Monoclinic CaSc2ZrO6 from first principles

This crystal was derived from SrSc2ZrO6 (P21/c; itself made from LaLuO3 by substitution) by replacing Sr by Ca.

Method
We optimised the atoms and lattice with plane-wave PBEsol in VASP, keeping the symmetry. We then ran the hybrid HSE06 (VASP) on the result. For comparison we relaxed it with the machine-learned potential MACE-MPA-0.

Computing times, on virtual CPUs of a shared server
Method | k-points | One run
PBEsol (VASP) | 2×4×4 | 4.1 min on 2 CPUs
mBJ (VASP) | 2×4×4 | 5.9 min on 4 CPUs
HSE06 (VASP) | 1×2×2 | 5 min on 6 CPUs
MACE-MPA-0 | n/a | under 1 s on 1 CPU
One run is the wall time to compute the 20-atom cell from scratch, at fixed geometry with those k-points, plus any analysis of its bands, orbitals and charges, which differs between methods.

Structure
The crystal is monoclinic (P21/c). Its primitive cell in POSCAR format:
CaSc2ZrO6
1.0
8.8874 0 -0.0889
0 5.1408 0
-0.1073 0 5.5063
O Sc Ca Zr
12 4 2 2
Direct
0.1216 0.7043 0.2958
0.1216 0.7957 0.7958
0.8784 0.2957 0.7042
0.4124 0.6987 0.2931
0.5876 0.1987 0.2069
0.4124 0.8013 0.7931
0.2884 0.1753 0.4083
0.8784 0.2043 0.2042
0.5876 0.3013 0.7069
0.7116 0.6753 0.0917
0.2884 0.3247 0.9083
0.7116 0.8247 0.5917
0.745 0.0497 0.946
0.255 0.5497 0.554
0.255 0.9503 0.054
0.745 0.4503 0.446
0 0 0.5
0 0.5 0
0.5 0.5 0
0.5 0 0.5

Properties
Band gap (eV): PBEsol gives 3.22, HSE06 gives 4.87
Formation energy (eV/atom): PBEsol gives −3.331, MACE-MPA-0 gives −3.355
Volume per atom (Å³): PBEsol gives 12.58, MACE-MPA-0 gives 13.14
Bulk modulus (GPa): MACE-MPA-0 gives 106

In PBEsol the gap is nearly direct; the valence edge is mainly O p; the conduction edge is mainly Zr d.

Stability
At 0 K, MACE-MPA-0 finds it unstable, with imaginary vibration at the zone centre (down to 88i cm⁻¹).